Relaxed structures: In2AlP3

Films of In2AlP3 with (010) faces were cut to different thicknesses. Each has the bulk's composition, and bare surfaces. Indices refer to the conventional cell of the ordered crystal (Cm). On the cubic axes of the simpler crystal in which Al and In aren't told apart, (010) is of the type {110}. The in-plane lattice was held at the bulk's, and all atoms relaxed.

In2AlP3 (Cm), relaxed in HSE06 (VASP):
{"group": "Cm", "cell": {"a": 7.041, "b": 12.2, "c": 7.044, "beta": 109.43}, "sites": [["Al", "4b", 0.3332, 0.3338, 0.0006], ["In", "2a", 0.3326, 0.5, 0.4992], ["In", "2a", 0.3334, 0, 0.0006], ["In", "4b", 0.3336, 0.1701, 0.4988], ["P", "2a", 0.2096, 0, 0.6211], ["P", "2a", 0.2215, 0.5, 0.1153], ["P", "4b", 0.196, 0.1762, 0.114], ["P", "4b", 0.2137, 0.3345, 0.6435]]}

In2AlP3 (Cm), relaxed in PBEsol (GPAW):
{"group": "Cm", "cell": {"a": 7.02, "b": 12.163, "c": 7.021, "beta": 109.43}, "sites": [["Al", "4b", 0.1666, 0.1662, 0.9989], ["In", "2a", 0.1665, 0.5, 0.9991], ["In", "2a", 0.1677, 0, 0.5011], ["In", "4b", 0.1665, 0.33, 0.5015], ["P", "2a", 0.2793, 0, 0.8844], ["P", "2a", 0.2905, 0.5, 0.3788], ["P", "4b", 0.2866, 0.1655, 0.3571], ["P", "4b", 0.3033, 0.3243, 0.8858]]}

In2AlP3 (Cm), relaxed in r2SCAN (VASP):
{"group": "Cm", "cell": {"a": 7.045, "b": 12.207, "c": 7.05, "beta": 109.42}, "sites": [["Al", "4b", 0.3332, 0.3338, 0.0006], ["In", "2a", 0.3325, 0.5, 0.499], ["In", "2a", 0.3335, 0, 0.0009], ["In", "4b", 0.3335, 0.1701, 0.4986], ["P", "2a", 0.2096, 0, 0.6211], ["P", "2a", 0.222, 0.5, 0.115], ["P", "4b", 0.1957, 0.1765, 0.1136], ["P", "4b", 0.2138, 0.3345, 0.6441]]}

The (010) surface of In2AlP3 (Cm), 6.1 Å film, relaxed in HSE06 (VASP):
12
Lattice="7.0442 0.0003 0 -2.3422 6.6396 0 0 0 17.2821" pbc="T T F"
P 5.515 2.064 6.365
P 0.678 5.181 6.365
In 3.299 0.989 6.85
Al -1.38 4.298 7.017
In 6.48 1.251 8.641
P 1.84 2.02 8.641
In 1.766 4.543 8.641
P 4.248 5.299 8.641
Al -1.38 4.298 10.266
In 3.299 0.989 10.432
P 5.515 2.064 10.918
P 0.678 5.181 10.918

The (010) surface of In2AlP3 (Cm), 6.1 Å film, relaxed in PBEsol (GPAW):
12
Lattice="7.0212 -0.0004 0 -2.3353 6.6204 0 0 0 17.2821" pbc="T T F"
P 5.506 2.044 6.353
P 0.692 5.162 6.353
In 3.292 0.983 6.871
Al -1.373 4.284 7.029
In 6.438 1.257 8.641
P 1.821 2.023 8.641
In 1.744 4.545 8.641
P 4.218 5.295 8.641
Al -1.373 4.284 10.253
In 3.292 0.983 10.411
P 5.506 2.044 10.929
P 0.692 5.162 10.929

The (010) surface of In2AlP3 (Cm), 6.1 Å film, relaxed in r2SCAN (VASP):
12
Lattice="7.0502 0.0009 0 -2.3437 6.6444 0 0 0 17.2821" pbc="T T F"
P 5.519 2.066 6.36
P 0.678 5.186 6.361
In 3.3 0.992 6.847
Al -1.378 4.299 7.01
In 6.482 1.249 8.641
P 1.838 2.025 8.641
In 1.77 4.552 8.641
P 4.26 5.297 8.641
Al -1.378 4.299 10.273
In 3.3 0.992 10.435
P 5.519 2.066 10.922
P 0.678 5.186 10.922

The (010) surface of In2AlP3 (Cm), 12.2 Å film, relaxed in HSE06 (VASP):
24
Lattice="7.0442 0.0003 0 -2.3422 6.6396 0 0 0 23.3677" pbc="T T F"
P 0.7 5.156 6.294
P 5.569 2.029 6.402
In 3.376 0.922 6.919
Al -1.297 4.25 7.097
In 1.881 4.475 8.465
In 6.573 1.173 8.603
P 1.915 1.974 8.649
P 4.32 5.24 8.683
P 0.619 5.256 10.574
Al 5.413 4.482 10.696
In 3.069 1.152 10.763
P 5.464 2.072 10.776
In 1.898 4.472 12.605
P 4.293 5.392 12.591
Al 6.584 1.162 12.671
P 1.79 1.936 12.793
P 5.492 1.92 14.684
P 0.743 5.293 14.719
In 5.402 4.492 14.765
In 3.053 1.155 14.902
Al -0.126 0.93 16.271
In 2.205 4.242 16.449
P 4.398 5.349 16.966
P 1.872 1.836 17.074

The (010) surface of In2AlP3 (Cm), 12.2 Å film, relaxed in PBEsol (GPAW):
24
Lattice="7.0212 -0.0004 0 -2.3353 6.6204 0 0 0 23.3677" pbc="T T F"
P 0.716 5.136 6.285
P 5.565 2.007 6.399
In 3.376 0.911 6.952
Al -1.282 4.232 7.118
In 1.869 4.469 8.467
In 6.542 1.172 8.611
P 1.902 1.972 8.661
P 4.296 5.233 8.689
P 0.614 5.245 10.569
Al 5.386 4.47 10.697
In 3.053 1.152 10.769
P 5.439 2.065 10.772
In 1.885 4.462 12.599
P 4.271 5.375 12.596
Al 6.553 1.16 12.671
P 1.782 1.935 12.799
P 5.463 1.923 14.679
P 0.735 5.282 14.707
In 5.375 4.482 14.756
In 3.037 1.158 14.9
Al -0.114 0.922 16.25
In 2.209 4.221 16.416
P 4.397 5.317 16.969
P 1.883 1.826 17.083

The (010) surface of In2AlP3 (Cm), 12.2 Å film, relaxed in r2SCAN (VASP):
24
Lattice="7.0502 0.0009 0 -2.3437 6.6444 0 0 0 23.3677" pbc="T T F"
P 0.702 5.159 6.286
P 5.576 2.027 6.4
In 3.377 0.923 6.914
Al -1.295 4.249 7.082
In 1.884 4.482 8.462
In 6.576 1.171 8.606
P 1.914 1.977 8.647
P 4.331 5.239 8.673
P 0.616 5.262 10.572
Al 5.417 4.487 10.691
In 3.071 1.156 10.764
P 5.469 2.078 10.784
In 1.899 4.478 12.604
P 4.297 5.4 12.584
Al 6.589 1.165 12.676
P 1.787 1.94 12.795
P 5.502 1.917 14.695
P 0.742 5.299 14.721
In 5.404 4.494 14.762
In 3.056 1.159 14.906
Al -0.123 0.927 16.285
In 2.205 4.245 16.453
P 4.404 5.35 16.968
P 1.874 1.837 17.082

The (010) surface of In2AlP3 (Cm), 18.3 Å film, relaxed in HSE06 (VASP):
36
Lattice="7.0442 0.0003 0 -2.3422 6.6396 0 0 0 29.4532" pbc="T T F"
P 0.722 5.134 6.29
P 5.596 2.013 6.409
In 3.399 0.902 6.893
Al -1.276 4.235 7.101
In 1.902 4.461 8.465
In 6.59 1.158 8.616
P 1.932 1.959 8.609
P 4.342 5.224 8.692
P 0.645 5.238 10.578
In 3.093 1.134 10.707
Al 5.439 4.463 10.702
P 5.485 2.052 10.796
In 1.921 4.462 12.622
P 4.313 5.378 12.598
Al 6.602 1.145 12.707
P 1.794 1.934 12.708
In 3.094 1.14 14.727
P 5.535 1.886 14.727
In 5.44 4.458 14.727
P 0.784 5.273 14.727
Al 6.602 1.145 16.746
P 1.794 1.934 16.745
In 1.921 4.462 16.831
P 4.313 5.378 16.855
In 3.093 1.134 18.747
P 5.485 2.052 18.658
Al 5.439 4.463 18.752
P 0.645 5.238 18.875
In 6.59 1.158 20.837
P 1.932 1.959 20.844
P 4.342 5.224 20.761
In 1.902 4.461 20.988
Al -1.276 4.235 22.352
In 3.399 0.902 22.56
P 5.596 2.013 23.044
P 0.722 5.134 23.164

The (010) surface of In2AlP3 (Cm), 18.3 Å film, relaxed in PBEsol (GPAW):
36
Lattice="7.0212 -0.0004 0 -2.3353 6.6204 0 0 0 29.4532" pbc="T T F"
P 0.74 5.112 6.286
P 5.596 1.99 6.412
In 3.403 0.89 6.93
Al -1.258 4.217 7.127
In 1.891 4.455 8.475
In 6.562 1.156 8.631
P 1.921 1.957 8.623
P 4.319 5.215 8.705
P 0.642 5.226 10.581
In 3.08 1.134 10.714
Al 5.414 4.45 10.709
P 5.462 2.044 10.798
In 1.909 4.452 12.625
P 4.292 5.359 12.609
Al 6.573 1.141 12.712
P 1.788 1.932 12.714
In 3.081 1.14 14.727
P 5.508 1.886 14.727
In 5.416 4.445 14.727
P 0.775 5.26 14.727
Al 6.573 1.141 16.742
P 1.788 1.932 16.74
In 1.909 4.452 16.828
P 4.292 5.359 16.844
In 3.08 1.134 18.74
P 5.462 2.044 18.655
Al 5.414 4.45 18.744
P 0.642 5.226 18.872
P 4.319 5.215 20.749
In 6.562 1.156 20.822
P 1.921 1.957 20.831
In 1.891 4.455 20.978
Al -1.258 4.217 22.326
In 3.403 0.89 22.524
P 5.596 1.99 23.042
P 0.74 5.112 23.168

The (010) surface of In2AlP3 (Cm), 18.3 Å film, relaxed in r2SCAN (VASP):
36
Lattice="7.0502 0.0009 0 -2.3437 6.6444 0 0 0 29.4532" pbc="T T F"
P 0.724 5.137 6.278
P 5.602 2.012 6.402
In 3.401 0.903 6.885
Al -1.273 4.235 7.084
In 1.905 4.468 8.459
In 6.594 1.156 8.615
P 1.932 1.962 8.604
P 4.353 5.222 8.681
P 0.642 5.243 10.574
In 3.095 1.137 10.704
Al 5.444 4.466 10.696
P 5.49 2.056 10.799
In 1.923 4.467 12.62
P 4.319 5.385 12.592
Al 6.606 1.145 12.706
P 1.791 1.937 12.708
In 3.097 1.144 14.727
P 5.542 1.884 14.727
In 5.444 4.461 14.727
P 0.784 5.279 14.727
Al 6.606 1.145 16.747
P 1.791 1.937 16.745
In 1.923 4.467 16.834
P 4.319 5.385 16.861
In 3.095 1.137 18.749
P 5.49 2.056 18.655
Al 5.444 4.466 18.757
P 0.642 5.243 18.879
In 6.594 1.156 20.838
P 1.932 1.962 20.849
P 4.353 5.222 20.773
In 1.905 4.468 20.994
Al -1.273 4.235 22.37
In 3.401 0.903 22.568
P 5.602 2.012 23.051
P 0.724 5.137 23.175
